Relaxed structures: Fe3Ni

In Fe3Ni, every Ni atom was replaced by Co, Pd or Pt. Each began in the structure of Fe3Ni, and the atoms and the lattice relaxed within its symmetry.

Fe3Co (Cmmm), spin-polarized, relaxed in PBEsol (VASP):
{"group": "Cmmm", "cell": {"a": 2.786, "b": 3.96, "c": 7.93}, "sites": [["Co", "2d", 0, 0, 0.5], ["Fe", "2a", 0, 0, 0], ["Fe", "4l", 0, 0.5, 0.2516]]}

Fe3Pd (Cmmm), spin-polarized, relaxed in PBEsol (VASP):
{"group": "Cmmm", "cell": {"a": 2.96, "b": 4.135, "c": 8.036}, "sites": [["Fe", "2a", 0, 0, 0], ["Fe", "4l", 0, 0.5, 0.2372], ["Pd", "2d", 0, 0, 0.5]]}

Fe3Pt (Cmmm), held on the lattice of Fe3Ni, spin-polarized, relaxed in PBEsol (VASP) (doubtful):
{"group": "Cmmm", "cell": {"a": 2.853, "b": 3.892, "c": 7.83}, "sites": [["Fe", "2a", 0, 0, 0], ["Fe", "4l", 0, 0.5, 0.2346], ["Pt", "2d", 0, 0, 0.5]]}
